Relaxed structures: MgNiSi

One point defect at a time was put into MgNiSi: Si-on-Mg antisite; Ni-on-Mg antisite; Mg interstitial. The perfect cell has 48 atoms. Its lattice was held, and the atoms relaxed.

A neutral Si-on-Mg antisite in MgNiSi (P4/nmm), 48-atom cell, relaxed in r2SCAN:
{"group": "I4mm", "cell": {"a": 10.941, "c": 11.951}, "sites": [["Mg", "2a", 0, 0, 0.4643], ["Mg", "4b", 0, 0.5, 0.4608], ["Mg", "8c", 0.2464, 0.2464, 0.4614], ["Mg", "8d", 0, 0.248, 0.288], ["Mg", "8d", 0, 0.2556, 0.7869], ["Ni", "8c", 0.1209, 0.1209, 0.1161], ["Ni", "8c", 0.1218, 0.1218, 0.6338], ["Ni", "16e", 0.1247, 0.3722, 0.1236], ["Si", "2a", 0, 0, 0.2348], ["Si", "2a", 0, 0, 0.752], ["Si", "2a", 0, 0, 0.9821], ["Si", "4b", 0, 0.5, 0.2268], ["Si", "8c", 0.2474, 0.2474, 0.2289], ["Si", "8d", 0, 0.2487, 0.523], ["Si", "8d", 0, 0.251, 0.0125]]}

A neutral Si-on-Mg antisite in MgNiSi (P4/nmm), 48-atom cell, relaxed in PBEsol:
{"group": "I4mm", "cell": {"a": 10.882, "c": 11.99}, "sites": [["Mg", "2a", 0, 0, 0.4629], ["Mg", "4b", 0, 0.5, 0.4594], ["Mg", "8c", 0.2467, 0.2467, 0.4599], ["Mg", "8d", 0, 0.2485, 0.2896], ["Mg", "8d", 0, 0.2551, 0.7882], ["Ni", "8c", 0.1212, 0.1212, 0.117], ["Ni", "8c", 0.1221, 0.1221, 0.6332], ["Ni", "16e", 0.1244, 0.3724, 0.1236], ["Si", "2a", 0, 0, 0.2346], ["Si", "2a", 0, 0, 0.7506], ["Si", "2a", 0, 0, 0.9806], ["Si", "4b", 0, 0.5, 0.2274], ["Si", "8c", 0.2475, 0.2475, 0.2288], ["Si", "8d", 0, 0.2487, 0.5229], ["Si", "8d", 0, 0.2505, 0.0126]]}

A neutral Si-on-Mg antisite in MgNiSi (P4/nmm), 48-atom cell, relaxed in r2SCAN+rVV10:
{"group": "I4mm", "cell": {"a": 10.89, "c": 11.965}, "sites": [["Mg", "2a", 0, 0, 0.4638], ["Mg", "4b", 0, 0.5, 0.4604], ["Mg", "8c", 0.2465, 0.2465, 0.461], ["Mg", "8d", 0, 0.2482, 0.2885], ["Mg", "8d", 0, 0.2555, 0.7871], ["Ni", "8c", 0.121, 0.121, 0.1164], ["Ni", "8c", 0.122, 0.122, 0.6335], ["Ni", "16e", 0.1246, 0.3723, 0.1237], ["Si", "2a", 0, 0, 0.2351], ["Si", "2a", 0, 0, 0.7515], ["Si", "2a", 0, 0, 0.9817], ["Si", "4b", 0, 0.5, 0.2275], ["Si", "8c", 0.2474, 0.2474, 0.2294], ["Si", "8d", 0, 0.2488, 0.5225], ["Si", "8d", 0, 0.2508, 0.0121]]}

A neutral Ni-on-Mg antisite in MgNiSi (P4/nmm), 48-atom cell, relaxed in r2SCAN:
{"group": "I4mm", "cell": {"a": 10.941, "c": 11.951}, "sites": [["Mg", "2a", 0, 0, 0.4643], ["Mg", "4b", 0, 0.5, 0.4602], ["Mg", "8c", 0.2474, 0.2474, 0.4617], ["Mg", "8d", 0, 0.2506, 0.2892], ["Mg", "8d", 0, 0.2524, 0.787], ["Ni", "2a", 0, 0, 0.9624], ["Ni", "8c", 0.1221, 0.1221, 0.6317], ["Ni", "8c", 0.1227, 0.1227, 0.125], ["Ni", "16e", 0.1232, 0.3721, 0.1217], ["Si", "2a", 0, 0, 0.2338], ["Si", "2a", 0, 0, 0.7536], ["Si", "4b", 0, 0.5, 0.2274], ["Si", "8c", 0.2489, 0.2489, 0.2286], ["Si", "8d", 0, 0.2397, 0.0139], ["Si", "8d", 0, 0.2487, 0.5222]]}

A neutral Ni-on-Mg antisite in MgNiSi (P4/nmm), 48-atom cell, relaxed in PBEsol:
{"group": "I4mm", "cell": {"a": 10.882, "c": 11.99}, "sites": [["Mg", "2a", 0, 0, 0.4641], ["Mg", "4b", 0, 0.5, 0.4585], ["Mg", "8c", 0.2474, 0.2474, 0.4601], ["Mg", "8d", 0, 0.251, 0.2912], ["Mg", "8d", 0, 0.2532, 0.7877], ["Ni", "2a", 0, 0, 0.9625], ["Ni", "8c", 0.122, 0.122, 0.6321], ["Ni", "8c", 0.1222, 0.1222, 0.1261], ["Ni", "16e", 0.1225, 0.3708, 0.1209], ["Si", "2a", 0, 0, 0.2361], ["Si", "2a", 0, 0, 0.7548], ["Si", "4b", 0, 0.5, 0.2262], ["Si", "8c", 0.2489, 0.2489, 0.2286], ["Si", "8d", 0, 0.2372, 0.0126], ["Si", "8d", 0, 0.249, 0.523]]}

A neutral Ni-on-Mg antisite in MgNiSi (P4/nmm), 48-atom cell, relaxed in r2SCAN+rVV10:
{"group": "I4mm", "cell": {"a": 10.89, "c": 11.965}, "sites": [["Mg", "2a", 0, 0, 0.4642], ["Mg", "4b", 0, 0.5, 0.4598], ["Mg", "8c", 0.2475, 0.2475, 0.4612], ["Mg", "8d", 0, 0.2507, 0.2898], ["Mg", "8d", 0, 0.2525, 0.7872], ["Ni", "2a", 0, 0, 0.9621], ["Ni", "8c", 0.1222, 0.1222, 0.6316], ["Ni", "8c", 0.1225, 0.1225, 0.1254], ["Ni", "16e", 0.123, 0.3719, 0.1215], ["Si", "2a", 0, 0, 0.2351], ["Si", "2a", 0, 0, 0.7538], ["Si", "4b", 0, 0.5, 0.2277], ["Si", "8c", 0.2489, 0.2489, 0.2291], ["Si", "8d", 0, 0.2391, 0.0132], ["Si", "8d", 0, 0.2488, 0.5218]]}
